Relaxed structures: Hf2ZrS6

Biaxial strain was applied to Hf2ZrS6 in the (001) plane. Positive strain is tensile. Indices refer to the conventional cell of the ordered crystal (C2/m). On the hexagonal axes of the simpler crystal in which Zr and Hf aren't told apart, (001) is of the type {0001}. The atoms and the rest of the lattice relaxed, so that the only stress is the imposed one.

Hf2ZrS6 (C2/m), -1% biaxial strain in the (001) plane, relaxed in PBE+D3(BJ) (VASP):
{"group": "C2/m", "cell": {"a": 18.567, "b": 3.575, "c": 5.763, "beta": 90.02}, "sites": [["Hf", "4i", 0.1669, 0.5, 0.9997], ["S", "4i", 0.0566, 0.5, 0.2566], ["S", "4i", 0.1121, 0, 0.7444], ["S", "4i", 0.2221, 0, 0.2545], ["Zr", "2a", 0, 0, 0]]}

Hf2ZrS6 (C2/m), -0.5% biaxial strain in the (001) plane, relaxed in PBE+D3(BJ) (VASP):
{"group": "C2/m", "cell": {"a": 18.661, "b": 3.593, "c": 5.752, "beta": 90.02}, "sites": [["Hf", "4i", 0.1669, 0.5, 0.9997], ["S", "4i", 0.0567, 0.5, 0.2556], ["S", "4i", 0.1121, 0, 0.7453], ["S", "4i", 0.2221, 0, 0.2535], ["Zr", "2a", 0, 0, 0]]}

Hf2ZrS6 (C2/m), +0.5% biaxial strain in the (001) plane, relaxed in PBE+D3(BJ) (VASP):
{"group": "C2/m", "cell": {"a": 18.849, "b": 3.63, "c": 5.73, "beta": 90.02}, "sites": [["Hf", "4i", 0.167, 0.5, 0.9996], ["S", "4i", 0.0567, 0.5, 0.2536], ["S", "4i", 0.1121, 0, 0.7472], ["S", "4i", 0.2221, 0, 0.2516], ["Zr", "2a", 0, 0, 0]]}

Hf2ZrS6 (C2/m), +1% biaxial strain in the (001) plane, relaxed in PBE+D3(BJ) (VASP):
{"group": "C2/m", "cell": {"a": 18.943, "b": 3.648, "c": 5.719, "beta": 90.02}, "sites": [["Hf", "4i", 0.167, 0.5, 0.9996], ["S", "4i", 0.0567, 0.5, 0.2526], ["S", "4i", 0.1121, 0, 0.7481], ["S", "4i", 0.2221, 0, 0.2507], ["Zr", "2a", 0, 0, 0]]}

Hf2ZrS6 (C2/m), +1% biaxial strain in the (001) plane, other dimensions held, relaxed in PBE+D3(BJ) (VASP):
{"group": "C2/m", "cell": {"a": 18.943, "b": 3.648, "c": 5.742, "beta": 90.02}, "sites": [["Hf", "4i", 0.167, 0.5, 0.9996], ["S", "4i", 0.0567, 0.5, 0.2517], ["S", "4i", 0.1121, 0, 0.749], ["S", "4i", 0.2221, 0, 0.2498], ["Zr", "2a", 0, 0, 0]]}
